Relaxed structures: NiPt

In NiPt, every Pt atom was replaced by Cu or Pd. Each began in the structure of NiPt, and the atoms and the lattice relaxed within its symmetry.

NiPt (P-3m1), spin-polarized, relaxed in PBEsol (VASP):
{"group": "P-3m1", "cell": {"a": 2.669, "c": 8.488}, "sites": [["Ni", "2d", "1/3", "2/3", 0.8907], ["Pt", "2d", "1/3", "2/3", 0.357]]}

NiPt (P-3m1), spin-polarized, relaxed in LAK (VASP) (doubtful):
{"group": "P-3m1", "cell": {"a": 2.749, "c": 8.714}, "sites": [["Ni", "2d", "1/3", "2/3", 0.8845], ["Pt", "2d", "1/3", "2/3", 0.3533]]}

NiPt (P-3m1), spin-polarized, relaxed in PBE (CP2K):
{"group": "P-3m1", "cell": {"a": 2.715, "c": 8.628}, "sites": [["Ni", "2d", "1/3", "2/3", 0.8896], ["Pt", "2d", "1/3", "2/3", 0.3574]]}

NiCu (P-3m1), spin-polarized, relaxed in PBEsol (VASP):
{"group": "P-3m1", "cell": {"a": 2.474, "c": 8.18}, "sites": [["Cu", "2d", "1/3", "2/3", 0.372], ["Ni", "2d", "1/3", "2/3", 0.8789]]}

NiPd (P-3m1), spin-polarized, relaxed in PBEsol (VASP):
{"group": "P-3m1", "cell": {"a": 2.646, "c": 8.402}, "sites": [["Ni", "2d", "1/3", "2/3", 0.8897], ["Pd", "2d", "1/3", "2/3", 0.3602]]}

NiPd (P-3m1), spin-polarized, relaxed in LAK (VASP):
{"group": "P-3m1", "cell": {"a": 2.744, "c": 8.59}, "sites": [["Ni", "2d", "1/3", "2/3", 0.8923], ["Pd", "2d", "1/3", "2/3", 0.3572]]}

NiCu (P-3m1), held on the lattice of NiPt, spin-polarized, relaxed in PBEsol (VASP):
{"group": "P-3m1", "cell": {"a": 2.669, "c": 8.488}, "sites": [["Cu", "2d", "1/3", "2/3", 0.3687], ["Ni", "2d", "1/3", "2/3", 0.8832]]}
